Computed properties of ZrSi2C3 (I-4m2)

This crystal was derived from NbSi2C3 (I-4m2; itself made from SiC by substitution) by replacing Nb by Zr.

VASP relaxed the cell in r2SCAN, with PBE PAW potentials (C, Si, Zr_sv), a 520 eV cutoff, Gaussian smearing of 0.1 eV. A copy was also relaxed with PBEsol (VASP) and the machine-learned potential PET-OMat-S.

Computing times, on virtual CPUs of a shared server
Method | k-points | One run
r2SCAN (VASP) | 11×11×11 | 3.6 min on 1 CPU
PBEsol (VASP) | 11×11×11 | 82 s on 1 CPU
SCAN (VASP) | 11×11×11 | 4.7 min on 1 CPU
PET-OMat-S | n/a | 1 s on 1 CPU
One run is the wall time to compute the 6-atom cell from scratch, at fixed geometry with those k-points, plus any analysis of its bands, orbitals and charges, which differs between methods.

The formation energy's elemental references include diamond-cubic C.

The crystal is tetragonal (I-4m2). Its primitive cell in fractional coordinates:
a, b, c = 3.233, 3.233, 7.395 Å; α, β, γ = 102.63°, 77.37°, 90°
C 0.6489 0.3511 0.7022
C 0 0 0
C 0.3511 0.6489 0.2978
Si 0.924 0.576 0.1521
Si 0.576 0.924 0.8479
Zr 0.25 0.25 0.5

Zr has 4 C at 2.15 Å; Si has 4 C at 1.91 to 1.94 Å.

At 0 K, PET-OMat-S finds no imaginary vibration in a supercell of 24 atoms.

Property | Method and value
Band gap (eV) | r2SCAN gives 0.55, PBEsol gives 0.20
Formation energy (eV/atom) | r2SCAN gives −0.129, PBEsol gives −0.009, PET-OMat-S gives −0.048
Volume per atom (Å³) | r2SCAN gives 12.25, PBEsol gives 12.17, PET-OMat-S gives 12.38
Bulk modulus (GPa) | PET-OMat-S gives 176
Harmonic-mean electron mass (m_e) | r2SCAN gives 0.292

In r2SCAN the gap is direct; the valence edge is mainly C p; the conduction edge is mainly Zr d, Si p and C p.